Computed properties of CoPdPt7 (Fmm2)

This crystal was built from CoPt8 (I4/mmm) by replacing 12.5% of the Pt by Pd in an ordered pattern.

VASP relaxed the cell in PBEsol, with PBE PAW potentials (Co, Pd, Pt), a 450 eV cutoff, Gaussian smearing of 0.1 eV. That geometry also served for r2SCAN (VASP) and OFR2 (VASP). A copy was also relaxed with the machine-learned potential PET-OMat-S.

Computing times, on virtual CPUs of a shared Intel Xeon server
Method | k-points | One run
PBEsol (VASP) | 9×9×9 | not given
r2SCAN (VASP) | 9×9×9 | not given
OFR2 (VASP) | 9×9×9 | not given
PET-OMat-S | n/a | under 1 s on 1 CPU
PBEsol+DMFT (w2dynamics) | 10×10×10 | 13 min on 16 CPUs
One run is the wall time to compute the 9-atom cell from scratch, at fixed geometry with those k-points, plus any analysis of its bands, orbitals and charges, which differs between methods. DMFT's k-points and times are for primitive cells, which can have fewer atoms, and one run covers its bands and all the iterations of its loop.

OFR2 is an orbital-free form of r2SCAN, made for metals, which takes the density's Laplacian in place of the kinetic energy density. The density of states is a broadened average over interpolated bands, and can be 20% or more from the value at the Fermi level itself. The spins were started parallel, and another order may lie lower.

Property | Method and value
Spin moment per atom (μB) | PBEsol gives 0.44, r2SCAN gives 0.45, OFR2 gives 0.39
Volume per atom (Å³) | PBEsol gives 14.54, PET-OMat-S gives 15.14
Bulk modulus (GPa) | PET-OMat-S gives 218
Density of states within 0.4 eV of E_F (states/eV per atom) | PBEsol gives 1.31, r2SCAN gives 0.99, OFR2 gives 1.15

It has no band gap in PBEsol, and the states at the Fermi level are mainly Pt d and Co d. The force field EAM disagrees on the bulk modulus, giving 287 GPa. Dynamical mean-field theory (PBEsol+DMFT in w2dynamics; U = 7.3 eV and J = 0.88 eV on Co d; U = 5.1 eV and J = 0.7 eV on Pd d) describes the paramagnet at 600 K. Such results depend on U and J. The paramagnet is a bad metal, in which d electrons of Co scatter too strongly to form quasiparticles, so it has no mass enhancement. It has unscreened d moments of up to 1.8 μB.

At 0 K, PET-OMat-S finds no imaginary vibration in a supercell of 72 atoms.

The crystal is orthorhombic (Fmm2). Its primitive cell in fractional coordinates:
a, b, c = 6.136, 6.136, 6.131 Å; α, β, γ = 95.69°, 95.69°, 143.31°
Co 0.0013 0.0013 0.0027
Pd 0.3366 0.3366 0.6733
Pt 0.6626 0.6626 0.3252
Pt 0.3371 0.6619 0.9989
Pt 0.6619 0.3371 0.9989
Pt 0 0.3293 0.3293
Pt 0 0.6712 0.6712
Pt 0.3293 0 0.3293
Pt 0.6712 0 0.6712